Pb2HgTe3 (P-3m1)

This crystal was derived from Pb2SnTe3 (P-3m1; itself made from PbTe by substitution) by replacing Sn by Hg.

How was it computed?
Structure relaxed by PBEsol in the program VASP. Relaxed separately: the machine-learned potential PET-OMAD-S and LDA (GPAW).

Computing times, on virtual CPUs of a shared Intel Xeon server
Method | k-points | One run
PBEsol (VASP) | 10×10×4 | not given
LDA (GPAW) | 10×10×4 | 2.4 min on 2 CPUs
HSE06 (VASP) | 6×6×2 | not given
PET-OMAD-S | n/a | under 1 s on 1 CPU
One run is the wall time to compute the 6-atom cell from scratch, at fixed geometry with those k-points, plus any analysis of its bands, orbitals and charges, which differs between methods.

A machine-learned potential finds that this structure, once disturbed, distorts and gains at least 23 meV per atom.

Where are the atoms?
The crystal is trigonal (P-3m1). Its primitive cell in POSCAR format:
Pb2HgTe3
1.0
4.4677 0 0
-2.2338 3.8691 0
0 0 10.8418
Hg Te Pb
1 3 2
Direct
0 0 0.5
0.6667 0.3333 0.6512
0.3333 0.6667 0.3488
0 0 0
0.6667 0.3333 0.1748
0.3333 0.6667 0.8252

Hg has 6 Te at 3.06 Å.

What does the calculation predict?
Property | Method and value
Formation energy (eV/atom) | PBEsol gives −0.236, PET-OMAD-S gives −0.246
Volume per atom (Å³) | PBEsol gives 31.24, PET-OMAD-S gives 31.17, LDA gives 30.10

It has no band gap in PBEsol.

What is known of its stability?
At 0 K, PET-OMAD-S finds it unstable against strain.